Crystal record: Hf3TiSn8 (P422)

This crystal was built from NbSn2 (I4/mcm) by replacing Nb by Hf, then replacing 25% of the Hf by Ti in an ordered pattern.

The geometry is from r2SCAN (500 eV cutoff) under symmetry constraints. Values from PBEsol and the machine-learned potential PET-OMat-S follow a separate relaxation.

Computing times, on virtual CPUs of a shared Intel Xeon server
Method | k-points | One run
r2SCAN | 6×5×5 | 3.8 min on 1 CPU
PBEsol | 6×5×5 | 1.7 min on 1 CPU
r2SCAN+D3(BJ)-ATM | 6×5×5 | 3 min on 1 CPU
PET-OMat-S | n/a | under 1 s on 1 CPU
One run is the wall time to compute the 12-atom cell from scratch, at fixed geometry with those k-points, plus any analysis of its bands, orbitals and charges, which differs between methods.

A machine-learned potential finds that this structure, once disturbed, distorts and gains at least 12 meV per atom. The density of states is a broadened average over interpolated bands, and can be 20% or more from the value at the Fermi level itself.

Formation energy (eV/atom): r2SCAN gives −0.140, PBEsol gives −0.226, PET-OMat-S gives −0.175
Volume per atom (Å³): r2SCAN gives 25.22, PBEsol gives 23.61, PET-OMat-S gives 24.59
Bulk modulus (GPa): PBEsol gives 41, PET-OMat-S gives 59
Density of states within 0.4 eV of E_F (states/eV per atom): r2SCAN gives 0.49, PBEsol gives 0.71

It has no band gap in r2SCAN, and the states at the Fermi level are mainly Sn p and Hf d.

At 0 K, PBEsol finds it unstable, with imaginary vibration at the zone centre (down to 50i cm⁻¹).

The crystal is tetragonal (P422). Its primitive cell in POSCAR format:
Hf3TiSn8
1.0
0 0 -6.0029
0 7.1004 0
7.1004 0 0
Ti Hf Sn
1 3 8
Direct
0.25 0 0
0.75 0.5 0.5
0.75 0 0
0.25 0.5 0.5
0.0056 0.196 0.7031
0.4944 0.7031 0.196
0.4944 0.2969 0.804
0.0056 0.804 0.2969
0.4944 0.196 0.2969
0.0056 0.7031 0.804
0.0056 0.2969 0.196
0.4944 0.804 0.7031